Computed properties of Cd3ZnS2Te2 (R3m)

The starting structure is that of CdS (F-43m), with 1/4 of the Cd replaced by Zn and 1/2 of the S replaced by Te in one ordered arrangement.

Method
Structure relaxed by r2SCAN in our DFT code. Also run on that structure: the hybrid HSE06 (VASP).

Computing times, on virtual CPUs of a shared AMD EPYC server
Method | k-points | One run
r2SCAN (our DFT code) | 7×7×7 | 1.8 min on 1 CPU
SCAN (VASP) | 7×7×7 | not given
HSE06 (VASP) | 4×4×4 | not given
M08-SO (VASP) | 4×4×4 | not given
One run is the wall time to compute the 8-atom cell from scratch, at fixed geometry with those k-points, plus any analysis of its bands, orbitals and charges, which differs between methods.

Spin-orbit coupling is left out of the properties listed below, though the crystal holds Te. The formation energy's elemental references include the S8 molecule. For the thermal conductivity, force constants were fitted to randomly displaced supercells, with k-meshes of their own, for the phonons' Boltzmann equation with three-phonon, four-phonon and isotope scattering. The crystal is perfect, ordered and at its 0 K volume, and conduction and scattering by electrons are left out. With r2SCAN or PBEsol, half of about 90 measured crystals came within a fifth and nine in ten within a factor of 2, not counting the softest and most anharmonic, for which no value is given. A random alloy can conduct several times less than an ordered one, and tens of times less if its masses differ widely. A learned potential lacks long-range dipole forces, and is typically 10 to 25% from DFT.

Structure
{"space_group": "R3m (No. 160, hexagonal axes)", "abc_angstrom": [4.315, 4.315, 42.307], "angles": [90, 90, 120], "sites": [["S", "3a", 0, 0, 0.9369], ["S", "3a", 0, 0, 0.1926], ["Zn", "3a", 0, 0, 0.992], ["Cd", "3a", 0, 0, 0.2529], ["Cd", "3a", 0, 0, 0.5082], ["Cd", "3a", 0, 0, 0.7462], ["Te", "3a", 0, 0, 0.4414], ["Te", "3a", 0, 0, 0.6799]]}

Properties
Property | Method and value
Band gap (eV) | r2SCAN gives 0.52, HSE06 gives 0.94
Formation energy (eV/atom) | r2SCAN gives −0.674
Volume per atom (Å³) | r2SCAN gives 28.42
Mean lattice thermal conductivity at 300 K (W/(m K)) | r2SCAN gives 4.33

In r2SCAN the gap is direct; the valence edge is mainly Te p. M08-SO typically makes a semiconductor's gap 1.7 eV too wide. The hybrid M08-SO in the program VASP disagrees on the band gap, giving 2.39 eV. Local-orbital LDA in the program CP2K disagrees on the band gap, giving 0.00 eV.

Stability
At 0 K, r2SCAN finds no imaginary vibration at the zone centre, though the machine-learned potential PET-OMAD-S finds a vibration that is very soft or unstable.